Relaxed structures: TeMoO6

Hydrostatic pressure was applied to TeMoO6. The atoms and the lattice relaxed at each pressure.

TeMoO6 (P4/mmm), at 1.5 GPa, relaxed in PBEsol (Quantum ESPRESSO):
{"group": "P4/mmm", "cell": {"a": 3.787, "c": 7.567}, "sites": [["Mo", "1b", 0, 0, 0.5], ["O", "2e", 0, 0.5, 0.5], ["O", "2f", 0, 0.5, 0], ["O", "2g", 0, 0, 0.2522], ["Te", "1a", 0, 0, 0]]}

TeMoO6 (P4/mmm), at 3 GPa, relaxed in PBEsol (Quantum ESPRESSO):
{"group": "P4/mmm", "cell": {"a": 3.777, "c": 7.548}, "sites": [["Mo", "1b", 0, 0, 0.5], ["O", "2e", 0, 0.5, 0.5], ["O", "2f", 0, 0.5, 0], ["O", "2g", 0, 0, 0.2521], ["Te", "1a", 0, 0, 0]]}

TeMoO6 (P4/mmm), at 6 GPa, relaxed in PBEsol (Quantum ESPRESSO):
{"group": "P4/mmm", "cell": {"a": 3.76, "c": 7.512}, "sites": [["Mo", "1b", 0, 0, 0.5], ["O", "2e", 0, 0.5, 0.5], ["O", "2f", 0, 0.5, 0], ["O", "2g", 0, 0, 0.2518], ["Te", "1a", 0, 0, 0]]}
